Relaxed structures: Li3Sb

Films of Li3Sb with (110) faces were cut to different thicknesses. Each has the bulk's composition, and bare surfaces. The in-plane lattice was held at the bulk's, and all atoms relaxed.

Li3Sb (Fm-3m), relaxed in PBE (GPAW):
{"group": "Fm-3m", "cell": {"a": 6.556}, "sites": [["Li", "4b", 0, 0, 0.5], ["Li", "8c", 0.25, 0.25, 0.25], ["Sb", "4a", 0, 0, 0]]}

The (110) surface of Li3Sb (Fm-3m), 4.6 Å film, relaxed in PBE (GPAW):
8
Lattice="4.6357 0 0 0 6.5559 0 0 0 15.316" pbc="T T F"
Li 0 1.805 6.383
Li 0 4.751 6.383
Sb 2.318 3.278 6.728
Li 2.318 0 6.775
Li 0 3.278 8.541
Sb 0 0 8.588
Li 2.318 1.473 8.933
Li 2.318 5.083 8.933

The (110) surface of Li3Sb (Fm-3m), 9.3 Å film, relaxed in PBE (GPAW):
16
Lattice="4.6357 0 0 0 6.5559 0 0 0 19.948" pbc="T T F"
Li 0 1.842 6.383
Li 0 4.714 6.383
Sb 2.318 3.278 6.589
Li 2.318 0 6.843
Sb 0 0 8.633
Li 0 3.278 8.658
Li 2.318 1.696 8.934
Li 2.318 4.86 8.934
Li 0 1.582 11.014
Li 0 4.974 11.014
Li 2.318 0 11.29
Sb 2.318 3.278 11.315
Li 0 3.278 13.105
Sb 0 0 13.359
Li 2.318 1.436 13.565
Li 2.318 5.12 13.565

The (110) surface of Li3Sb (Fm-3m), 13.9 Å film, relaxed in PBE (GPAW):
24
Lattice="4.6357 0 0 0 6.5559 0 0 0 24.5799" pbc="T T F"
Li 0 1.843 6.367
Li 0 4.713 6.367
Sb 2.318 3.278 6.553
Li 2.318 0 6.825
Sb 0 0 8.641
Li 0 3.278 8.643
Li 2.318 1.697 8.899
Li 2.318 4.859 8.899
Li 0 1.637 11.021
Li 0 4.918 11.021
Sb 2.318 3.278 11.23
Li 2.318 0 11.289
Sb 0 0 13.35
Li 0 3.278 13.291
Li 2.318 1.64 13.558
Li 2.318 4.915 13.558
Li 0 1.581 15.681
Li 0 4.975 15.681
Li 2.318 0 15.937
Sb 2.318 3.278 15.939
Li 0 3.278 17.755
Sb 0 0 18.027
Li 2.318 1.435 18.213
Li 2.318 5.121 18.213

The (110) surface of Li3Sb (Fm-3m), 18.5 Å film, relaxed in PBE (GPAW):
32
Lattice="4.6357 0 0 0 6.5559 0 0 0 29.2119" pbc="T T F"
Li 0 1.845 6.364
Li 0 4.711 6.364
Sb 2.318 3.278 6.537
Li 2.318 0 6.812
Sb 0 0 8.641
Li 0 3.278 8.648
Li 2.318 1.7 8.88
Li 2.318 4.856 8.88
Li 0 1.64 11.026
Li 0 4.915 11.026
Li 2.318 0 11.25
Sb 2.318 3.278 11.203
Li 0 3.278 13.3
Sb 0 0 13.37
Li 2.318 1.639 13.52
Li 2.318 4.917 13.52
Li 0 1.639 15.692
Li 0 4.917 15.692
Sb 2.318 3.278 15.842
Li 2.318 0 15.912
Sb 0 0 18.009
Li 0 3.278 17.962
Li 2.318 1.638 18.186
Li 2.318 4.918 18.186
Li 0 1.578 20.331
Li 0 4.978 20.331
Li 2.318 0 20.564
Sb 2.318 3.278 20.571
Li 0 3.278 22.4
Sb 0 0 22.675
Li 2.318 1.433 22.848
Li 2.318 5.123 22.848
